Relaxed structures: Ti5V2C2N5

Biaxial strain was applied to Ti5V2C2N5 in the (0001) plane. Positive strain is tensile. The atoms and the rest of the lattice relaxed, so that the only stress is the imposed one.

Ti5V2C2N5 (R3m), relaxed in r2SCAN (VASP):
{"group": "R3m", "cell": {"a": 2.991, "c": 51.13}, "sites": [["C", "3a", 0, 0, 0.0735], ["C", "3a", 0, 0, 0.6426], ["N", "3a", 0, 0, 0.2129], ["N", "3a", 0, 0, 0.3581], ["N", "3a", 0, 0, 0.5001], ["N", "3a", 0, 0, 0.7868], ["N", "3a", 0, 0, 0.9266], ["Ti", "3a", 0, 0, 0.1432], ["Ti", "3a", 0, 0, 0.2852], ["Ti", "3a", 0, 0, 0.5695], ["Ti", "3a", 0, 0, 0.7163], ["Ti", "3a", 0, 0, 0.9999], ["V", "3a", 0, 0, 0.4289], ["V", "3a", 0, 0, 0.8566]]}

Ti5V2C2N5 (R3m), -3% biaxial strain in the (0001) plane, relaxed in PBE (VASP):
{"group": "R3m", "cell": {"a": 2.907, "c": 52.265}, "sites": [["C", "3a", 0, 0, 0.0733], ["C", "3a", 0, 0, 0.6426], ["N", "3a", 0, 0, 0.2129], ["N", "3a", 0, 0, 0.358], ["N", "3a", 0, 0, 0.5002], ["N", "3a", 0, 0, 0.7864], ["N", "3a", 0, 0, 0.927], ["Ti", "3a", 0, 0, 0.1432], ["Ti", "3a", 0, 0, 0.2853], ["Ti", "3a", 0, 0, 0.5699], ["Ti", "3a", 0, 0, 0.7159], ["Ti", "3a", 0, 0, 0.9999], ["V", "3a", 0, 0, 0.4288], ["V", "3a", 0, 0, 0.8565]]}

Ti5V2C2N5 (R3m), -1.5% biaxial strain in the (0001) plane, relaxed in PBE (VASP):
{"group": "R3m", "cell": {"a": 2.952, "c": 51.735}, "sites": [["C", "3a", 0, 0, 0.3574], ["C", "3a", 0, 0, 0.9266], ["N", "3a", 0, 0, 0.0732], ["N", "3a", 0, 0, 0.2134], ["N", "3a", 0, 0, 0.4998], ["N", "3a", 0, 0, 0.642], ["N", "3a", 0, 0, 0.7872], ["Ti", "3a", 0, 0, 0.0001], ["Ti", "3a", 0, 0, 0.284], ["Ti", "3a", 0, 0, 0.4303], ["Ti", "3a", 0, 0, 0.7147], ["Ti", "3a", 0, 0, 0.8568], ["V", "3a", 0, 0, 0.1435], ["V", "3a", 0, 0, 0.5711]]}

Ti5V2C2N5 (R3m), +1.5% biaxial strain in the (0001) plane, relaxed in PBE (VASP):
{"group": "R3m", "cell": {"a": 3.042, "c": 50.709}, "sites": [["C", "3a", 0, 0, 0.0736], ["C", "3a", 0, 0, 0.6425], ["N", "3a", 0, 0, 0.2127], ["N", "3a", 0, 0, 0.3581], ["N", "3a", 0, 0, 0.5002], ["N", "3a", 0, 0, 0.7869], ["N", "3a", 0, 0, 0.9265], ["Ti", "3a", 0, 0, 0.1432], ["Ti", "3a", 0, 0, 0.2851], ["Ti", "3a", 0, 0, 0.5693], ["Ti", "3a", 0, 0, 0.7164], ["Ti", "3a", 0, 0, 0.9999], ["V", "3a", 0, 0, 0.4291], ["V", "3a", 0, 0, 0.8567]]}

Ti5V2C2N5 (R3m), +3% biaxial strain in the (0001) plane, relaxed in PBE (VASP):
{"group": "R3m", "cell": {"a": 3.086, "c": 50.231}, "sites": [["C", "3a", 0, 0, 0.0737], ["C", "3a", 0, 0, 0.6425], ["N", "3a", 0, 0, 0.2126], ["N", "3a", 0, 0, 0.3581], ["N", "3a", 0, 0, 0.5001], ["N", "3a", 0, 0, 0.7871], ["N", "3a", 0, 0, 0.9264], ["Ti", "3a", 0, 0, 0.1432], ["Ti", "3a", 0, 0, 0.285], ["Ti", "3a", 0, 0, 0.5691], ["Ti", "3a", 0, 0, 0.7165], ["Ti", "3a", 0, 0, 0.9998], ["V", "3a", 0, 0, 0.4291], ["V", "3a", 0, 0, 0.8568]]}

Ti5V2C2N5 (R3m), +3% biaxial strain in the (0001) plane, relaxed in r2SCAN (VASP):
{"group": "R3m", "cell": {"a": 3.081, "c": 50.156}, "sites": [["C", "3a", 0, 0, 0.3575], ["C", "3a", 0, 0, 0.9264], ["N", "3a", 0, 0, 0.0737], ["N", "3a", 0, 0, 0.2128], ["N", "3a", 0, 0, 0.5], ["N", "3a", 0, 0, 0.6419], ["N", "3a", 0, 0, 0.7872], ["Ti", "3a", 0, 0, 0.0002], ["Ti", "3a", 0, 0, 0.2834], ["Ti", "3a", 0, 0, 0.4311], ["Ti", "3a", 0, 0, 0.715], ["Ti", "3a", 0, 0, 0.8568], ["V", "3a", 0, 0, 0.1432], ["V", "3a", 0, 0, 0.5709]]}

Ti5V2C2N5 (R3m), +3% biaxial strain in the (0001) plane, other dimensions held, relaxed in PBE (VASP):
{"group": "R3m", "cell": {"a": 3.086, "c": 51.212}, "sites": [["C", "3a", 0, 0, 0.0736], ["C", "3a", 0, 0, 0.6425], ["N", "3a", 0, 0, 0.2127], ["N", "3a", 0, 0, 0.3581], ["N", "3a", 0, 0, 0.5001], ["N", "3a", 0, 0, 0.7871], ["N", "3a", 0, 0, 0.9264], ["Ti", "3a", 0, 0, 0.1431], ["Ti", "3a", 0, 0, 0.2851], ["Ti", "3a", 0, 0, 0.5692], ["Ti", "3a", 0, 0, 0.7165], ["Ti", "3a", 0, 0, 0.9998], ["V", "3a", 0, 0, 0.429], ["V", "3a", 0, 0, 0.8567]]}
